Relaxed structures: Sr6TaO8

Biaxial strain was applied to Sr6TaO8 in the (001) plane. Positive strain is tensile. Indices refer to the conventional cell of the ordered crystal (Fm-3m). The atoms and the rest of the lattice relaxed, so that the only stress is the imposed one.

Sr6TaO8 (Fm-3m), relaxed in PBEsol (VASP):
{"group": "Fm-3m", "cell": {"a": 10.099}, "sites": [["O", "8c", 0.25, 0.25, 0.25], ["O", "24e", 0, 0, 0.2008], ["Sr", "24d", 0, 0.25, 0.25], ["Ta", "4a", 0, 0, 0]]}

Sr6TaO8 (Fm-3m), relaxed in MS-PBEl (VASP):
{"group": "Fm-3m", "cell": {"a": 10.295}, "sites": [["O", "8c", 0.25, 0.25, 0.25], ["O", "24e", 0, 0, 0.1966], ["Sr", "24d", 0, 0.25, 0.25], ["Ta", "4a", 0, 0, 0]]}

Sr6TaO8 (Fm-3m), -1% biaxial strain in the (001) plane, relaxed in r2SCAN (VASP):
{"group": "I4/mmm", "cell": {"a": 7.139, "c": 10.264}, "sites": [["O", "4d", 0, 0.5, 0.25], ["O", "4e", 0, 0, 0.1968], ["O", "8h", 0.1996, 0.1996, 0], ["Sr", "4c", 0, 0.5, 0], ["Sr", "8f", 0.25, 0.25, 0.25], ["Ta", "2a", 0, 0, 0]]}

Sr6TaO8 (Fm-3m), -1% biaxial strain in the (001) plane, relaxed in PBEsol (VASP):
{"group": "I4/mmm", "cell": {"a": 7.07, "c": 10.154}, "sites": [["O", "4d", 0, 0.5, 0.25], ["O", "4e", 0, 0, 0.2001], ["O", "8h", 0.2027, 0.2027, 0], ["Sr", "4c", 0, 0.5, 0], ["Sr", "8f", 0.25, 0.25, 0.25], ["Ta", "2a", 0, 0, 0]]}

Sr6TaO8 (Fm-3m), -1% biaxial strain in the (001) plane, relaxed in MS-PBEl (VASP):
{"group": "I4/mmm", "cell": {"a": 7.207, "c": 10.372}, "sites": [["O", "4d", 0, 0.5, 0.25], ["O", "4e", 0, 0, 0.1953], ["O", "8h", 0.1983, 0.1983, 0], ["Sr", "4c", 0, 0.5, 0], ["Sr", "8f", 0.25, 0.25, 0.25], ["Ta", "2a", 0, 0, 0]]}

Sr6TaO8 (Fm-3m), -2% biaxial strain in the (001) plane, relaxed in r2SCAN (VASP):
{"group": "I4/mmm", "cell": {"a": 7.067, "c": 10.33}, "sites": [["O", "4d", 0, 0.5, 0.25], ["O", "4e", 0, 0, 0.1959], ["O", "8h", 0.2015, 0.2015, 0], ["Sr", "4c", 0, 0.5, 0], ["Sr", "8f", 0.25, 0.25, 0.25], ["Ta", "2a", 0, 0, 0]]}

Sr6TaO8 (Fm-3m), -2% biaxial strain in the (001) plane, relaxed in PBEsol (VASP):
{"group": "I4/mmm", "cell": {"a": 6.998, "c": 10.211}, "sites": [["O", "4d", 0, 0.5, 0.25], ["O", "4e", 0, 0, 0.1994], ["O", "8h", 0.2047, 0.2047, 0], ["Sr", "4c", 0, 0.5, 0], ["Sr", "8f", 0.25, 0.25, 0.25], ["Ta", "2a", 0, 0, 0]]}

Sr6TaO8 (Fm-3m), -2% biaxial strain in the (001) plane, relaxed in MS-PBEl (VASP):
{"group": "I4/mmm", "cell": {"a": 7.134, "c": 10.453}, "sites": [["O", "4d", 0, 0.5, 0.25], ["O", "4e", 0, 0, 0.194], ["O", "8h", 0.1999, 0.1999, 0], ["Sr", "4c", 0, 0.5, 0], ["Sr", "8f", 0.25, 0.25, 0.25], ["Ta", "2a", 0, 0, 0]]}

Sr6TaO8 (Fm-3m), -3% biaxial strain in the (001) plane, relaxed in r2SCAN (VASP):
{"group": "I4/mmm", "cell": {"a": 6.995, "c": 10.392}, "sites": [["O", "4d", 0, 0.5, 0.25], ["O", "4e", 0, 0, 0.1952], ["O", "8h", 0.2035, 0.2035, 0], ["Sr", "4c", 0, 0.5, 0], ["Sr", "8f", 0.25, 0.25, 0.25], ["Ta", "2a", 0, 0, 0]]}

Sr6TaO8 (Fm-3m), -3% biaxial strain in the (001) plane, relaxed in PBEsol (VASP):
{"group": "I4/mmm", "cell": {"a": 6.927, "c": 10.273}, "sites": [["O", "4d", 0, 0.5, 0.25], ["O", "4e", 0, 0, 0.1985], ["O", "8h", 0.2066, 0.2066, 0], ["Sr", "4c", 0, 0.5, 0], ["Sr", "8f", 0.25, 0.25, 0.25], ["Ta", "2a", 0, 0, 0]]}

Sr6TaO8 (Fm-3m), -3% biaxial strain in the (001) plane, relaxed in MS-PBEl (VASP):
{"group": "I4/mmm", "cell": {"a": 7.061, "c": 10.536}, "sites": [["O", "4d", 0, 0.5, 0.25], ["O", "4e", 0, 0, 0.1927], ["O", "8h", 0.2017, 0.2017, 0], ["Sr", "4c", 0, 0.5, 0], ["Sr", "8f", 0.25, 0.25, 0.25], ["Ta", "2a", 0, 0, 0]]}

Sr6TaO8 (Fm-3m), -3% biaxial strain in the (001) plane, other dimensions held, relaxed in r2SCAN (VASP):
{"group": "I4/mmm", "cell": {"a": 6.995, "c": 10.198}, "sites": [["O", "4d", 0, 0.5, 0.25], ["O", "4e", 0, 0, 0.199], ["O", "8h", 0.2042, 0.2042, 0], ["Sr", "4c", 0, 0.5, 0], ["Sr", "8f", 0.25, 0.25, 0.25], ["Ta", "2a", 0, 0, 0]]}

Sr6TaO8 (Fm-3m), -3% biaxial strain in the (001) plane, other dimensions held, relaxed in PBEsol (VASP):
{"group": "I4/mmm", "cell": {"a": 6.927, "c": 10.099}, "sites": [["O", "4d", 0, 0.5, 0.25], ["O", "4e", 0, 0, 0.2015], ["O", "8h", 0.2068, 0.2068, 0], ["Sr", "4c", 0, 0.5, 0], ["Sr", "8f", 0.25, 0.25, 0.25], ["Ta", "2a", 0, 0, 0]]}

Sr6TaO8 (Fm-3m), -3% biaxial strain in the (001) plane, other dimensions held, relaxed in MS-PBEl (VASP):
{"group": "I4/mmm", "cell": {"a": 7.061, "c": 10.295}, "sites": [["O", "4d", 0, 0.5, 0.25], ["O", "4e", 0, 0, 0.1969], ["O", "8h", 0.202, 0.202, 0], ["Sr", "4c", 0, 0.5, 0], ["Sr", "8f", 0.25, 0.25, 0.25], ["Ta", "2a", 0, 0, 0]]}
